Computed properties of TiSiS2 (Pmm2)

The starting structure is that of TiO (P-6m2), with O replaced by S and half of the Ti replaced by Si in one ordered arrangement.

How was it computed?
We optimised the atoms and lattice with plane-wave PBE+D3(BJ) in VASP, keeping the symmetry.

Computing times, on virtual CPUs of a shared server
Method | k-points | One run
PBE+D3(BJ) (VASP) | 11×11×6 | not given
TPSS (Quantum ESPRESSO) | 11×11×6 | 3.2 min on 2 CPUs
One run is the wall time to compute the 4-atom cell from scratch, at fixed geometry with those k-points, plus any analysis of its bands, orbitals and charges, which differs between methods.

A machine-learned potential finds that this structure, once disturbed, distorts and gains at least 15 meV per atom. The density of states is a broadened average over interpolated bands, and can be 20% or more from the value at the Fermi level itself. The formation energy's elemental references include the S8 molecule. The Fermi velocity is from interpolated bands, which at times puts it 10 to 20% too low.

Where are the atoms?
The crystal is orthorhombic (Pmm2). Its primitive cell in extended XYZ format, in Å:
4
Lattice="3.2615 0 0 0 3.3248 0 0 0 6.0676" pbc="T T T"
Si 1.631 0 2.505
S 1.631 1.662 5.819
S 0 1.662 2.993
Ti 0 0 4.864

What is known of its stability?
At 0 K, PBE+D3(BJ) finds it unstable against strain.

What does the calculation predict?
Formation energy (eV/atom): PBE+D3(BJ) gives −0.747
Volume per atom (Å³): PBE+D3(BJ) gives 16.45
Density of states at E_F (states/eV per atom): PBE+D3(BJ) gives 0.18
Highest phonon at Γ (cm⁻¹): PBE+D3(BJ) gives 327
Mean Fermi velocity (10⁵ m/s): PBE+D3(BJ) gives 4.4

It has no band gap in PBE+D3(BJ).